ZrTaMn (Imma)

ZrTaMn was modelled from ZrNbMn (Imma; itself made from HfW2 by substitution) by replacing Nb by Ta.

Method
The geometry is from PBE (VASP, 500 eV cutoff) under symmetry constraints. Single-point runs followed with r2SCAN+rVV10 (VASP). Values from the machine-learned potential SevenNet-0 follow a separate relaxation.

Computing times, on virtual CPUs of a shared server
Method | k-points | One run
PBE (VASP) | 9×9×9 | 2 min on 6 CPUs
r2SCAN+rVV10 (VASP) | 9×9×9 | 7.4 min on 6 CPUs
SevenNet-0 | n/a | under 1 s on 1 CPU
One run is the wall time to compute the 6-atom cell from scratch, at fixed geometry with those k-points, plus any analysis of its bands, orbitals and charges, which differs between methods.

The density of states is a broadened average over interpolated bands, and can be 20% or more from the value at the Fermi level itself. The properties listed below are for a state with no moment on Mn. The formation energy's elemental references include antiferromagnetic fcc Mn.

Structure
Orthorhombic, Imma (No. 74), with a = 5.240 Å, b = 5.560 Å, c = 7.148 Å
Mn 4d (1/4, 1/4, 3/4)
Zr 4e (0, 1/4, 0.116)
Ta 4b (0, 0, 1/2)

Stability
At 0 K, SevenNet-0 finds it unstable, with imaginary vibration at the zone centre (down to 27i cm⁻¹).

Properties
Property | PBE | SevenNet-0 | r2SCAN+rVV10
Formation energy (eV/atom) | −0.139 | 0.021 | n/a
Volume per atom (Å³) | 17.35 | 17.24 | n/a
Bulk modulus (GPa) | n/a | 172 | n/a
Density of states at E_F (states/eV per atom) | 0.80 | n/a | 0.71

It has no band gap in PBE, and the states at the Fermi level are mainly Mn d and Ta d.